CaNi4B (P6/mmm)

The starting structure is Materials Project mp-8307.

VASP relaxed the atoms and the lattice in PBE, with PBE PAW potentials (B, Ca_pv, Ni_pv), a 520 eV cutoff, Gaussian smearing of 0.1 eV and 6×6×4 k-points along the computed cell's own vectors. The spins are collinear and spin–orbit coupling is left out, so no moment has an orbital part. An atom's moment is the part within a sphere round it, so the atoms' moments needn't add up to the cell's.

Computing times, on virtual CPUs of a shared Intel Xeon server
Method | k-points | Work | Runs | Total CPU time
PBE (VASP) | 6×6×4 | 1 cell of 12 atoms, relaxed | 6 | 8.1 h
A total includes any relaxation, mostly from another method's geometry, and further runs for band edges, spin states, other properties or references, whose cells and meshes can differ.

The PBE formation energy is against the pure elements, each relaxed by the same method, and has no fitted corrections. In a test on known compounds, such values lay typically 0.05 eV per atom from measured enthalpies, and over 0.18 in one case of ten. It doesn't show whether the crystal is stable against other compounds.

The crystal is hexagonal, P6/mmm (No. 191), with a = 5.028 Å, c = 6.839 Å. These and the sites are of the conventional cell, and the computed one has 12 atoms.

Element | Site | Position | Spin moment in PBE (μB)
B | 2c | 1/3, 2/3, 0 | 0.00
Ca | 1b | 0, 0, 1/2 | 0.00
Ca | 1a | 0, 0, 0 | 0.00
Ni | 6i | 0, 1/2, 0.2050 | 0.00
Ni | 2d | 1/3, 2/3, 1/2 | 0.00

Property | Method and value
Net spin moment of the 12-atom cell | PBE gives 0.00 μB
Formation energy | PBE gives −0.308 eV/atom
Volume | PBE gives 12.48 Å³ per atom

In PBE the state given has no atom with a moment of 0.1 μB or more, and no gap or one of under 0.1 eV. Its spins started with sizes of 1.5 μB on Ni. The crystal was first relaxed from a start with parallel spins, and two other patterns of signs were then tried at that geometry. Both ended with much the same moments as the first. An order that wasn't tried may lie lower. The relaxation kept the symmetry of the atoms and their starting spins. Any distortions of under 0.02 Å were then averaged out.

The measured lattice constant a is 5.066 Å (Jung and Weltzer, 1991), while PBE gives 5.028 Å. The measured lattice constant c is 6.844 Å (Jung and Weltzer, 1991), while PBE gives 6.839 Å.